Relaxed structures: WTiZrSnS8

In WTiZrSnS8, every Ti atom was replaced by V or Nb. Each began in the structure of WTiZrSnS8, and the atoms and the lattice relaxed within its symmetry.

WTiZrSnS8 (P-1), relaxed in SG4 (VASP):
{"group": "P-1", "cell": {"a": 6.708, "b": 6.893, "c": 7.265, "alpha": 91.06, "beta": 116.97, "gamma": 118.26}, "sites": [["S", "2i", 0.0144, 0.2364, 0.7627], ["S", "2i", 0.0194, 0.767, 0.7647], ["S", "2i", 0.4736, 0.238, 0.2284], ["S", "2i", 0.4985, 0.2525, 0.7749], ["Sn", "1f", 0.5, 0, 0.5], ["Ti", "1d", 0.5, 0, 0], ["W", "1a", 0, 0, 0], ["Zr", "1c", 0, 0.5, 0]]}

WTiZrSnS8 (P-1), relaxed in r2SCAN+D3(BJ) (our DFT code):
{"group": "P-1", "cell": {"a": 6.832, "b": 7.006, "c": 7.262, "alpha": 90.91, "beta": 117.56, "gamma": 118.51}, "sites": [["S", "2i", 0.0088, 0.2344, 0.7614], ["S", "2i", 0.0177, 0.7673, 0.7653], ["S", "2i", 0.4732, 0.2348, 0.2307], ["S", "2i", 0.4997, 0.7497, 0.2265], ["Sn", "1f", 0.5, 0, 0.5], ["Ti", "1d", 0.5, 0, 0], ["W", "1a", 0, 0, 0], ["Zr", "1c", 0, 0.5, 0]]}

WVZrSnS8 (P-1), relaxed in PBEsol (our DFT code):
{"group": "P-1", "cell": {"a": 6.55, "b": 6.856, "c": 7.289, "alpha": 90.95, "beta": 115.92, "gamma": 118.49}, "sites": [["S", "2i", 0.0259, 0.2426, 0.7678], ["S", "2i", 0.0261, 0.7699, 0.7676], ["S", "2i", 0.4798, 0.2351, 0.2243], ["S", "2i", 0.4927, 0.2426, 0.7771], ["Sn", "1f", 0.5, 0, 0.5], ["V", "1d", 0.5, 0, 0], ["W", "1a", 0, 0, 0], ["Zr", "1c", 0, 0.5, 0]]}

WVZrSnS8 (P-1), relaxed in HSE06 (our DFT code):
{"group": "P-1", "cell": {"a": 6.677, "b": 7.001, "c": 7.333, "alpha": 90.97, "beta": 116.38, "gamma": 118.38}, "sites": [["S", "2i", 0.0187, 0.2375, 0.7704], ["S", "2i", 0.0289, 0.7716, 0.7737], ["S", "2i", 0.4745, 0.2263, 0.2239], ["S", "2i", 0.4979, 0.2383, 0.7801], ["Sn", "1f", 0.5, 0, 0.5], ["V", "1d", 0.5, 0, 0], ["W", "1a", 0, 0, 0], ["Zr", "1c", 0, 0.5, 0]]}

WNbZrSnS8 (P-1), relaxed in PBEsol (our DFT code):
{"group": "P-1", "cell": {"a": 6.704, "b": 6.897, "c": 7.416, "alpha": 63.37, "beta": 63.2, "gamma": 62.06}, "sites": [["Nb", "1d", 0.5, 0, 0], ["S", "2i", 0.2434, 0.761, 0.2319], ["S", "2i", 0.2473, 0.7637, 0.7697], ["S", "2i", 0.2476, 0.2394, 0.765], ["S", "2i", 0.2778, 0.2522, 0.2253], ["Sn", "1b", 0, 0, 0.5], ["W", "1a", 0, 0, 0], ["Zr", "1c", 0, 0.5, 0]]}

WNbZrSnS8 (P-1), relaxed in SG4 (VASP):
{"group": "P-1", "cell": {"a": 6.679, "b": 6.874, "c": 7.39, "alpha": 63.4, "beta": 63.18, "gamma": 62.07}, "sites": [["Nb", "1d", 0.5, 0, 0], ["S", "2i", 0.2436, 0.7598, 0.2328], ["S", "2i", 0.2485, 0.2397, 0.7635], ["S", "2i", 0.2486, 0.7637, 0.7684], ["S", "2i", 0.2779, 0.2522, 0.2262], ["Sn", "1b", 0, 0, 0.5], ["W", "1a", 0, 0, 0], ["Zr", "1c", 0, 0.5, 0]]}

WNbZrSnS8 (P-1), relaxed in r2SCAN+D3(BJ) (our DFT code):
{"group": "P-1", "cell": {"a": 6.791, "b": 6.982, "c": 7.384, "alpha": 62.92, "beta": 62.69, "gamma": 61.98}, "sites": [["Nb", "1d", 0.5, 0, 0], ["S", "2i", 0.241, 0.7629, 0.2347], ["S", "2i", 0.2441, 0.7662, 0.7669], ["S", "2i", 0.2475, 0.2391, 0.7644], ["S", "2i", 0.2748, 0.2505, 0.2274], ["Sn", "1b", 0, 0, 0.5], ["W", "1a", 0, 0, 0], ["Zr", "1c", 0, 0.5, 0]]}

WNbZrSnS8 (P-1), relaxed in HSE06 (our DFT code):
{"group": "P-1", "cell": {"a": 6.79, "b": 7.03, "c": 7.48, "alpha": 63.43, "beta": 63.02, "gamma": 62.16}, "sites": [["Nb", "1d", 0.5, 0, 0], ["S", "2i", 0.2382, 0.7679, 0.772], ["S", "2i", 0.2403, 0.7695, 0.23], ["S", "2i", 0.2452, 0.2364, 0.7715], ["S", "2i", 0.2758, 0.2495, 0.2218], ["Sn", "1b", 0, 0, 0.5], ["W", "1a", 0, 0, 0], ["Zr", "1c", 0, 0.5, 0]]}
